Relaxed structures: YSc4GaN6

In YSc4GaN6, every Ga atom was replaced by B, Al or In. Each began in the structure of YSc4GaN6, and the atoms and the lattice relaxed within its symmetry.

YSc4BN6 (P2/m), unstable to distortion according to a learned potential, relaxed in PBEsol (VASP):
{"group": "P2/m", "cell": {"a": 5.548, "b": 3.06, "c": 7.866, "beta": 93.76}, "sites": [["B", "1e", 0.5, 0.5, 0], ["N", "1c", 0, 0, 0.5], ["N", "1h", 0.5, 0.5, 0.5], ["N", "2m", 0.3814, 0, 0.8612], ["N", "2n", 0.133, 0.5, 0.1934], ["Sc", "2m", 0.3246, 0, 0.334], ["Sc", "2n", 0.1766, 0.5, 0.6653], ["Y", "1a", 0, 0, 0]]}

YSc4InN6 (P2/m), relaxed in PBEsol (VASP):
{"group": "P2/m", "cell": {"a": 5.573, "b": 3.238, "c": 7.94, "beta": 90.37}, "sites": [["In", "1e", 0.5, 0.5, 0], ["N", "1c", 0, 0, 0.5], ["N", "1h", 0.5, 0.5, 0.5], ["N", "2m", 0.3362, 0, 0.8205], ["N", "2n", 0.1623, 0.5, 0.1816], ["Sc", "2m", 0.3335, 0, 0.338], ["Sc", "2n", 0.1683, 0.5, 0.6611], ["Y", "1a", 0, 0, 0]]}

YSc4InN6 (P2/m), held on the lattice of YSc4GaN6, relaxed in r2SCAN (VASP):
{"group": "P2/m", "cell": {"a": 5.565, "b": 3.209, "c": 7.892, "beta": 90.93}, "sites": [["In", "1e", 0.5, 0.5, 0], ["N", "1c", 0, 0, 0.5], ["N", "1h", 0.5, 0.5, 0.5], ["N", "2m", 0.3372, 0, 0.8222], ["N", "2n", 0.1632, 0.5, 0.1816], ["Sc", "2m", 0.3337, 0, 0.3377], ["Sc", "2n", 0.1684, 0.5, 0.6613], ["Y", "1a", 0, 0, 0]]}

YSc4InN6 (P2/m), held on the lattice of YSc4GaN6, relaxed in PBEsol (VASP):
{"group": "P2/m", "cell": {"a": 5.522, "b": 3.187, "c": 7.842, "beta": 91.05}, "sites": [["In", "1e", 0.5, 0.5, 0], ["N", "1c", 0, 0, 0.5], ["N", "1h", 0.5, 0.5, 0.5], ["N", "2m", 0.3368, 0, 0.8211], ["N", "2n", 0.1617, 0.5, 0.1826], ["Sc", "2m", 0.3333, 0, 0.3384], ["Sc", "2n", 0.1684, 0.5, 0.6614], ["Y", "1a", 0, 0, 0]]}
